Relaxed structures: Pd2Ni2SiGe3

Biaxial strain was applied to Pd2Ni2SiGe3 in the (001) plane. Positive strain is tensile. Indices refer to the conventional cell of the ordered crystal (Pm). The atoms and the rest of the lattice relaxed, so that the only stress is the imposed one.

Pd2Ni2SiGe3 (Pm), relaxed in PBE (VASP):
{"group": "Pm", "cell": {"a": 5.646, "b": 3.47, "c": 6.051, "beta": 90.34}, "sites": [["Ge", "1a", 0.1724, 0, 0.4133], ["Ge", "1b", 0.2919, 0.5, 0.9236], ["Ge", "1b", 0.8328, 0.5, 0.586], ["Ni", "1a", 0.0005, 0, 0.8198], ["Ni", "1b", 0.9822, 0.5, 0.183], ["Pd", "1a", 0.506, 0, 0.6981], ["Pd", "1b", 0.5076, 0.5, 0.2989], ["Si", "1a", 0.7067, 0, 0.0774]]}

Pd2Ni2SiGe3 (Pm), +1.2% biaxial strain in the (001) plane, relaxed in PBE (VASP):
{"group": "Pm", "cell": {"a": 5.713, "b": 3.512, "c": 5.97, "beta": 90.21}, "sites": [["Ge", "1a", 0.1727, 0, 0.4114], ["Ge", "1b", 0.2902, 0.5, 0.9206], ["Ge", "1b", 0.8326, 0.5, 0.5881], ["Ni", "1a", 0.0006, 0, 0.8203], ["Ni", "1b", 0.9814, 0.5, 0.1827], ["Pd", "1a", 0.5065, 0, 0.6984], ["Pd", "1b", 0.5084, 0.5, 0.2986], ["Si", "1a", 0.7076, 0, 0.0799]]}

Pd2Ni2SiGe3 (Pm), +2.4% biaxial strain in the (001) plane, relaxed in PBE (VASP):
{"group": "Pm", "cell": {"a": 5.781, "b": 3.554, "c": 5.882, "beta": 90.11}, "sites": [["Ge", "1a", 0.1729, 0, 0.4093], ["Ge", "1b", 0.2876, 0.5, 0.9168], ["Ge", "1b", 0.8326, 0.5, 0.5905], ["Ni", "1a", 0.0007, 0, 0.8209], ["Ni", "1b", 0.9804, 0.5, 0.1825], ["Pd", "1a", 0.507, 0, 0.6989], ["Pd", "1b", 0.5094, 0.5, 0.2976], ["Si", "1a", 0.7094, 0, 0.0834]]}

Pd2Ni2SiGe3 (Pm), +3.6% biaxial strain in the (001) plane, relaxed in PBE (VASP):
{"group": "Pm", "cell": {"a": 5.796, "b": 3.595, "c": 5.849, "beta": 90.05}, "sites": [["Ge", "1a", 0.4068, 0, 0.1732], ["Ge", "1b", 0.5933, 0.5, 0.8325], ["Ge", "1b", 0.9131, 0.5, 0.2849], ["Ni", "1a", 0.8214, 0, 0.0006], ["Ni", "1b", 0.1822, 0.5, 0.9792], ["Pd", "1a", 0.6998, 0, 0.5072], ["Pd", "1b", 0.2965, 0.5, 0.5109], ["Si", "1a", 0.0868, 0, 0.7115]]}

Pd2Ni2SiGe3 (Pm), +3.6% biaxial strain in the (001) plane, other dimensions held, relaxed in PBE (VASP):
{"group": "Pm", "cell": {"a": 5.849, "b": 3.595, "c": 6.051, "beta": 90.35}, "sites": [["Ge", "1a", 0.1759, 0, 0.4106], ["Ge", "1b", 0.2856, 0.5, 0.9191], ["Ge", "1b", 0.8294, 0.5, 0.5893], ["Ni", "1a", 0.9968, 0, 0.8192], ["Ni", "1b", 0.9829, 0.5, 0.1841], ["Pd", "1a", 0.5036, 0, 0.7016], ["Pd", "1b", 0.514, 0.5, 0.2945], ["Si", "1a", 0.7118, 0, 0.0816]]}
